Monoclinic RbKNiO2 from first principles

The starting structure is that of KNaZnO2 (C2/c), with Zn replaced by Ni, Na replaced by K, and K replaced by Rb.

Method
VASP relaxed the atoms and the lattice in PBE+U, with PBE PAW potentials (O, K_sv, Ni_pv, Rb_sv), a 520 eV cutoff, Gaussian smearing of 0.05 eV, U = 6.2 eV on Ni d and 4×4×5 k-points along the computed cell's own vectors. r2SCAN was run once at that geometry, with no U, from the same starting spins. The spins are collinear and spin–orbit coupling is left out, so no moment has an orbital part. An atom's moment is the part within a sphere round it, so the atoms' moments needn't add up to the cell's. In a test, such moments on V to Ni lay typically 0.2 to 0.4 μB from measured ordered moments. In a test, a search of spin orders like the one below ended with antiparallel spins for three in four known antiferromagnets, and with parallel ones for seven in eight ferromagnets.

Computing times, on virtual CPUs of a shared server
Method | k-points | Work | Runs | Total CPU time
PBE+U (VASP) | 4×4×5 | 1 cell of 10 atoms, relaxed | 12 | 3.9 h
r2SCAN (VASP) | 4×4×5 | 1 cell of 10 atoms, fixed geometry | 1 | 23 min
A total includes any relaxation, mostly from another method's geometry, and further runs for band edges, spin states, other properties or references, whose cells and meshes can differ.

The PBE+U formation energy is against the pure elements, each relaxed by the same method but with no U on Ni. It includes the fitted corrections of Wang et al. (2021) that the Materials Project uses: −0.687 eV for each O and −2.541 eV for each Ni. In a test on known compounds, such values lay typically 0.05 eV per atom from measured enthalpies, and over 0.18 in one case of ten. It doesn't show whether the crystal is stable against other compounds.

Structure
The crystal is monoclinic (C2/c). Its 10-atom cell in POSCAR format:
RbKNiO2
1.0
3.6192 -5.6278 0.1101
3.6192 5.6278 0.1101
-3.26 0 4.6658
O K Ni Rb
4 2 2 2
Direct
0.7623 0.595 0.1149
0.405 0.2377 0.3851
0.595 0.7623 0.6149
0.2377 0.405 0.8851
0.7567 0.2433 0.75
0.2433 0.7567 0.25
0.5142 0.4858 0.25
0.4858 0.5142 0.75
0.9085 0.0915 0.25
0.0915 0.9085 0.75

Spin moments in μB, in the same order of atoms:
PBE+U: 0.00 0.00 0.00 0.00 0.00 0.00 1.75 −1.75 0.00 0.00
r2SCAN: −0.01 −0.01 0.01 0.01 0.00 0.00 1.59 −1.59 0.00 0.00

Results
Net spin moment of the 10-atom cell: PBE+U gives 0.00 μB, r2SCAN gives 0.00 μB
Formation energy: PBE+U gives −1.233 eV/atom
Volume: PBE+U gives 19.41 Å³ per atom

In PBE+U the state given has antiparallel spins that cancel, and a gap at the computed k-points. Its spins started with sizes of 3 μB on Ni. The crystal was first relaxed from a start with parallel spins, and two other patterns of signs were then tried at that geometry. The lower lay 6 meV per atom of Ni below the first state, so it was relaxed in its turn and is the one given. The first had parallel spins, with a net moment of 4.00 μB for this cell. So small a difference leaves the true order open. The relaxation kept the symmetry of the atoms and their starting spins. Any distortions of under 0.02 Å were then averaged out.